Relaxed structures: PtCu3

Films of PtCu3 with (100) faces were cut to different thicknesses. Each has the bulk's composition, and bare surfaces. The in-plane lattice was held at the bulk's, and all atoms relaxed.

PtCu3 (I4/mmm), relaxed in r2SCAN:
{"group": "I4/mmm", "cell": {"a": 3.729, "c": 7.205}, "sites": [["Cu", "2b", 0, 0, 0.5], ["Cu", "4d", 0, 0.5, 0.25], ["Pt", "2a", 0, 0, 0]]}

PtCu3 (I4/mmm), relaxed in PBEsol:
{"group": "I4/mmm", "cell": {"a": 3.708, "c": 7.185}, "sites": [["Cu", "2b", 0, 0, 0.5], ["Cu", "4d", 0, 0.5, 0.25], ["Pt", "2a", 0, 0, 0]]}

PtCu3 (I4/mmm), relaxed in r2SCAN+SOC:
{"group": "I4/mmm", "cell": {"a": 3.727, "c": 7.207}, "sites": [["Cu", "2b", 0, 0, 0.5], ["Cu", "4d", 0, 0.5, 0.25], ["Pt", "2a", 0, 0, 0]]}

The (100) surface of PtCu3 (I4/mmm), 3.7 Å film, relaxed in r2SCAN:
8
Lattice="7.2049 0 0 0 3.7294 0 0 0 14.8535" pbc="T T F"
Cu 1.855 0 6.535
Cu 5.35 0 6.535
Cu 0 1.865 6.512
Pt 3.602 1.865 6.613
Pt 0 0 8.24
Cu 3.602 0 8.342
Cu 1.748 1.865 8.318
Cu 5.457 1.865 8.318

The (100) surface of PtCu3 (I4/mmm), 3.7 Å film, relaxed in PBEsol:
8
Lattice="7.1854 0 0 0 3.7085 0 0 0 14.8535" pbc="T T F"
Cu 1.844 0 6.539
Cu 5.341 0 6.539
Cu 0 1.854 6.519
Pt 3.593 1.854 6.608
Pt 0 0 8.245
Cu 3.593 0 8.335
Cu 1.749 1.854 8.314
Cu 5.437 1.854 8.314

The (100) surface of PtCu3 (I4/mmm), 3.7 Å film, relaxed in r2SCAN+SOC:
8
Lattice="7.2066 0 0 0 3.7267 0 0 0 14.8535" pbc="T T F"
Cu 1.862 0 6.535
Cu 5.345 0 6.535
Cu 0 1.863 6.503
Pt 3.603 1.863 6.626
Pt 0 0 8.228
Cu 1.741 1.863 8.319
Cu 5.465 1.863 8.319
Cu 3.603 0 8.35

The (100) surface of PtCu3 (I4/mmm), 5.6 Å film, relaxed in r2SCAN:
12
Lattice="7.2049 0 0 0 3.7294 0 0 0 16.707" pbc="T T F"
Cu 1.821 0 6.548
Cu 5.384 0 6.548
Pt 3.602 1.865 6.496
Cu 0 1.865 6.596
Pt 0 0 8.354
Cu 3.602 0 8.354
Cu 1.828 1.865 8.354
Cu 5.377 1.865 8.354
Cu 0 1.865 10.111
Cu 1.821 0 10.159
Cu 5.384 0 10.159
Pt 3.602 1.865 10.211

The (100) surface of PtCu3 (I4/mmm), 5.6 Å film, relaxed in PBEsol:
12
Lattice="7.1854 0 0 0 3.7085 0 0 0 16.707" pbc="T T F"
Pt 3.593 1.854 6.508
Cu 1.814 0 6.553
Cu 5.372 0 6.553
Cu 0 1.854 6.596
Pt 0 0 8.354
Cu 3.593 0 8.354
Cu 1.819 1.854 8.354
Cu 5.367 1.854 8.354
Cu 0 1.854 10.111
Cu 1.814 0 10.154
Cu 5.372 0 10.154
Pt 3.593 1.854 10.199

The (100) surface of PtCu3 (I4/mmm), 5.6 Å film, relaxed in r2SCAN+SOC:
12
Lattice="7.2066 0 0 0 3.7267 0 0 0 16.707" pbc="T T F"
Cu 1.822 0 6.548
Cu 5.385 0 6.548
Pt 3.603 1.863 6.5
Cu 0 1.863 6.596
Pt 0 0 8.354
Cu 3.603 0 8.354
Cu 1.826 1.863 8.354
Cu 5.38 1.863 8.354
Cu 0 1.863 10.111
Cu 1.822 0 10.159
Cu 5.385 0 10.159
Pt 3.603 1.863 10.207

The (100) surface of PtCu3 (I4/mmm), 7.4 Å film, relaxed in r2SCAN:
16
Lattice="7.2049 0 0 0 3.7294 0 0 0 18.5605" pbc="T T F"
Cu 1.838 0 6.533
Cu 5.367 0 6.533
Pt 3.602 1.865 6.526
Cu 0 1.865 6.564
Pt 0 0 8.302
Cu 3.602 0 8.366
Cu 1.813 1.865 8.35
Cu 5.392 1.865 8.35
Cu 1.79 0 10.21
Cu 5.415 0 10.21
Cu 0 1.865 10.194
Pt 3.602 1.865 10.259
Pt 0 0 12.034
Cu 3.602 0 11.997
Cu 1.765 1.865 12.027
Cu 5.44 1.865 12.027

The (100) surface of PtCu3 (I4/mmm), 7.4 Å film, relaxed in PBEsol:
16
Lattice="7.1854 0 0 0 3.7085 0 0 0 18.5605" pbc="T T F"
Cu 1.828 0 6.547
Cu 5.357 0 6.547
Pt 3.593 1.854 6.54
Cu 0 1.854 6.575
Pt 0 0 8.313
Cu 3.593 0 8.368
Cu 1.806 1.854 8.355
Cu 5.379 1.854 8.355
Cu 1.786 0 10.206
Cu 5.399 0 10.206
Cu 0 1.854 10.192
Pt 3.593 1.854 10.248
Pt 0 0 12.021
Cu 3.593 0 11.986
Cu 1.765 1.854 12.014
Cu 5.421 1.854 12.014

The (100) surface of PtCu3 (I4/mmm), 7.4 Å film, relaxed in r2SCAN+SOC:
16
Lattice="7.2066 0 0 0 3.7267 0 0 0 18.5605" pbc="T T F"
Cu 1.84 0 6.536
Cu 5.367 0 6.536
Pt 3.603 1.863 6.531
Cu 0 1.863 6.566
Pt 0 0 8.302
Cu 3.603 0 8.367
Cu 1.813 1.863 8.352
Cu 5.394 1.863 8.352
Cu 1.79 0 10.209
Cu 5.416 0 10.209
Cu 0 1.863 10.193
Pt 3.603 1.863 10.258
Pt 0 0 12.03
Cu 3.603 0 11.994
Cu 1.763 1.863 12.025
Cu 5.443 1.863 12.025
